Relaxed structures: LaO

Biaxial strain was applied to LaO in the (001) plane. Positive strain is tensile. The atoms and the rest of the lattice relaxed, so that the only stress is the imposed one.

LaO (Fm-3m), relaxed in r2SCAN (our DFT code):
{"group": "Fm-3m", "cell": {"a": 5.149}, "sites": [["La", "4a", 0, 0, 0], ["O", "4b", 0, 0, 0.5]]}

LaO (Fm-3m), relaxed in rVV10 (VASP):
{"group": "Fm-3m", "cell": {"a": 5.2}, "sites": [["La", "4a", 0, 0, 0], ["O", "4b", 0, 0, 0.5]]}

LaO (Fm-3m), relaxed in LAK (VASP):
{"group": "Fm-3m", "cell": {"a": 5.219}, "sites": [["La", "4a", 0, 0, 0], ["O", "4b", 0, 0, 0.5]]}

LaO (Fm-3m), relaxed in TM (VASP):
{"group": "Fm-3m", "cell": {"a": 5.133}, "sites": [["La", "4a", 0, 0, 0], ["O", "4b", 0, 0, 0.5]]}

LaO (Fm-3m), -3% biaxial strain in the (001) plane, relaxed in r2SCAN (our DFT code):
{"group": "I4/mmm", "cell": {"a": 3.531, "c": 5.233}, "sites": [["La", "2a", 0, 0, 0], ["O", "2b", 0, 0, 0.5]]}

LaO (Fm-3m), -3% biaxial strain in the (001) plane, relaxed in PBEsol (our DFT code):
{"group": "I4/mmm", "cell": {"a": 3.494, "c": 5.173}, "sites": [["La", "2a", 0, 0, 0], ["O", "2b", 0, 0, 0.5]]}

LaO (Fm-3m), -3% biaxial strain in the (001) plane, relaxed in rVV10 (VASP):
{"group": "I4/mmm", "cell": {"a": 3.566, "c": 5.285}, "sites": [["La", "2a", 0, 0, 0], ["O", "2b", 0, 0, 0.5]]}

LaO (Fm-3m), -3% biaxial strain in the (001) plane, relaxed in LAK (VASP):
{"group": "I4/mmm", "cell": {"a": 3.58, "c": 5.312}, "sites": [["La", "2a", 0, 0, 0], ["O", "2b", 0, 0, 0.5]]}

LaO (Fm-3m), -3% biaxial strain in the (001) plane, relaxed in TM (VASP):
{"group": "I4/mmm", "cell": {"a": 3.52, "c": 5.209}, "sites": [["La", "2a", 0, 0, 0], ["O", "2b", 0, 0, 0.5]]}

LaO (Fm-3m), -1.5% biaxial strain in the (001) plane, relaxed in r2SCAN (our DFT code):
{"group": "I4/mmm", "cell": {"a": 3.586, "c": 5.191}, "sites": [["La", "2a", 0, 0, 0], ["O", "2b", 0, 0, 0.5]]}

LaO (Fm-3m), -1.5% biaxial strain in the (001) plane, relaxed in PBEsol (our DFT code):
{"group": "I4/mmm", "cell": {"a": 3.548, "c": 5.134}, "sites": [["La", "2a", 0, 0, 0], ["O", "2b", 0, 0, 0.5]]}

LaO (Fm-3m), -1.5% biaxial strain in the (001) plane, relaxed in rVV10 (VASP):
{"group": "I4/mmm", "cell": {"a": 3.622, "c": 5.243}, "sites": [["La", "2a", 0, 0, 0], ["O", "2b", 0, 0, 0.5]]}

LaO (Fm-3m), -1.5% biaxial strain in the (001) plane, relaxed in LAK (VASP):
{"group": "I4/mmm", "cell": {"a": 3.635, "c": 5.266}, "sites": [["La", "2a", 0, 0, 0], ["O", "2b", 0, 0, 0.5]]}

LaO (Fm-3m), -1.5% biaxial strain in the (001) plane, relaxed in TM (VASP):
{"group": "I4/mmm", "cell": {"a": 3.575, "c": 5.171}, "sites": [["La", "2a", 0, 0, 0], ["O", "2b", 0, 0, 0.5]]}

LaO (Fm-3m), +1.5% biaxial strain in the (001) plane, relaxed in r2SCAN (our DFT code):
{"group": "I4/mmm", "cell": {"a": 3.695, "c": 5.107}, "sites": [["La", "2a", 0, 0, 0], ["O", "2b", 0, 0, 0.5]]}

LaO (Fm-3m), +1.5% biaxial strain in the (001) plane, relaxed in PBEsol (our DFT code):
{"group": "I4/mmm", "cell": {"a": 3.656, "c": 5.055}, "sites": [["La", "2a", 0, 0, 0], ["O", "2b", 0, 0, 0.5]]}

LaO (Fm-3m), +1.5% biaxial strain in the (001) plane, relaxed in rVV10 (VASP):
{"group": "I4/mmm", "cell": {"a": 3.732, "c": 5.157}, "sites": [["La", "2a", 0, 0, 0], ["O", "2b", 0, 0, 0.5]]}

LaO (Fm-3m), +1.5% biaxial strain in the (001) plane, relaxed in LAK (VASP):
{"group": "I4/mmm", "cell": {"a": 3.746, "c": 5.174}, "sites": [["La", "2a", 0, 0, 0], ["O", "2b", 0, 0, 0.5]]}

LaO (Fm-3m), +1.5% biaxial strain in the (001) plane, relaxed in TM (VASP):
{"group": "I4/mmm", "cell": {"a": 3.684, "c": 5.095}, "sites": [["La", "2a", 0, 0, 0], ["O", "2b", 0, 0, 0.5]]}

LaO (Fm-3m), +3% biaxial strain in the (001) plane, relaxed in r2SCAN (our DFT code):
{"group": "I4/mmm", "cell": {"a": 3.75, "c": 5.069}, "sites": [["La", "2a", 0, 0, 0], ["O", "2b", 0, 0, 0.5]]}

LaO (Fm-3m), +3% biaxial strain in the (001) plane, relaxed in PBEsol (our DFT code):
{"group": "I4/mmm", "cell": {"a": 3.71, "c": 5.019}, "sites": [["La", "2a", 0, 0, 0], ["O", "2b", 0, 0, 0.5]]}

LaO (Fm-3m), +3% biaxial strain in the (001) plane, relaxed in rVV10 (VASP):
{"group": "I4/mmm", "cell": {"a": 3.787, "c": 5.119}, "sites": [["La", "2a", 0, 0, 0], ["O", "2b", 0, 0, 0.5]]}

LaO (Fm-3m), +3% biaxial strain in the (001) plane, relaxed in LAK (VASP):
{"group": "I4/mmm", "cell": {"a": 3.801, "c": 5.132}, "sites": [["La", "2a", 0, 0, 0], ["O", "2b", 0, 0, 0.5]]}

LaO (Fm-3m), +3% biaxial strain in the (001) plane, relaxed in TM (VASP):
{"group": "I4/mmm", "cell": {"a": 3.738, "c": 5.059}, "sites": [["La", "2a", 0, 0, 0], ["O", "2b", 0, 0, 0.5]]}

LaO (Fm-3m), +3% biaxial strain in the (001) plane, other dimensions held, relaxed in r2SCAN (our DFT code):
{"group": "I4/mmm", "cell": {"a": 3.75, "c": 5.149}, "sites": [["La", "2a", 0, 0, 0], ["O", "2b", 0, 0, 0.5]]}

LaO (Fm-3m), +3% biaxial strain in the (001) plane, other dimensions held, relaxed in PBEsol (our DFT code):
{"group": "I4/mmm", "cell": {"a": 3.71, "c": 5.094}, "sites": [["La", "2a", 0, 0, 0], ["O", "2b", 0, 0, 0.5]]}

LaO (Fm-3m), +3% biaxial strain in the (001) plane, other dimensions held, relaxed in rVV10 (VASP):
{"group": "I4/mmm", "cell": {"a": 3.787, "c": 5.2}, "sites": [["La", "2a", 0, 0, 0], ["O", "2b", 0, 0, 0.5]]}

LaO (Fm-3m), +3% biaxial strain in the (001) plane, other dimensions held, relaxed in LAK (VASP):
{"group": "I4/mmm", "cell": {"a": 3.801, "c": 5.219}, "sites": [["La", "2a", 0, 0, 0], ["O", "2b", 0, 0, 0.5]]}

LaO (Fm-3m), +3% biaxial strain in the (001) plane, other dimensions held, relaxed in TM (VASP):
{"group": "I4/mmm", "cell": {"a": 3.738, "c": 5.133}, "sites": [["La", "2a", 0, 0, 0], ["O", "2b", 0, 0, 0.5]]}
